Relaxed structures: Fe3Co2Ni7

Biaxial strain was applied to Fe3Co2Ni7 in the (001) plane. Positive strain is tensile. The atoms and the rest of the lattice relaxed, so that the only stress is the imposed one.

Fe3Co2Ni7 (Pmmm), -1% biaxial strain in the (001) plane, spin-polarized, relaxed in PBE (VASP):
{"group": "Pmmm", "cell": {"a": 3.476, "b": 3.558, "c": 10.646}, "sites": [["Co", "2s", 0.5, 0, 0.1672], ["Fe", "1a", 0, 0, 0], ["Fe", "2q", 0, 0, 0.3313], ["Ni", "1d", 0.5, 0, 0.5], ["Ni", "1f", 0.5, 0.5, 0], ["Ni", "1g", 0, 0.5, 0.5], ["Ni", "2r", 0, 0.5, 0.1663], ["Ni", "2t", 0.5, 0.5, 0.3329]]}

Fe3Co2Ni7 (Pmmm), -2% biaxial strain in the (001) plane, spin-polarized, relaxed in PBE (VASP):
{"group": "Pmmm", "cell": {"a": 3.441, "b": 3.523, "c": 10.766}, "sites": [["Co", "2s", 0.5, 0, 0.1672], ["Fe", "1a", 0, 0, 0], ["Fe", "2q", 0, 0, 0.3314], ["Ni", "1d", 0.5, 0, 0.5], ["Ni", "1f", 0.5, 0.5, 0], ["Ni", "1g", 0, 0.5, 0.5], ["Ni", "2r", 0, 0.5, 0.1663], ["Ni", "2t", 0.5, 0.5, 0.333]]}

Fe3Co2Ni7 (Pmmm), -3% biaxial strain in the (001) plane, spin-polarized, relaxed in PBE (VASP):
{"group": "Pmmm", "cell": {"a": 3.406, "b": 3.487, "c": 10.887}, "sites": [["Co", "2s", 0.5, 0, 0.1673], ["Fe", "1a", 0, 0, 0], ["Fe", "2q", 0, 0, 0.3316], ["Ni", "1d", 0.5, 0, 0.5], ["Ni", "1f", 0.5, 0.5, 0], ["Ni", "1g", 0, 0.5, 0.5], ["Ni", "2r", 0, 0.5, 0.1663], ["Ni", "2t", 0.5, 0.5, 0.3331]]}

Fe3Co2Ni7 (Pmmm), -3% biaxial strain in the (001) plane, other dimensions held, spin-polarized, relaxed in PBE (VASP):
{"group": "Pmmm", "cell": {"a": 3.406, "b": 3.487, "c": 10.521}, "sites": [["Co", "2s", 0.5, 0, 0.1672], ["Fe", "1a", 0, 0, 0], ["Fe", "2q", 0, 0, 0.3316], ["Ni", "1d", 0.5, 0, 0.5], ["Ni", "1f", 0.5, 0.5, 0], ["Ni", "1g", 0, 0.5, 0.5], ["Ni", "2r", 0, 0.5, 0.1664], ["Ni", "2t", 0.5, 0.5, 0.333]]}
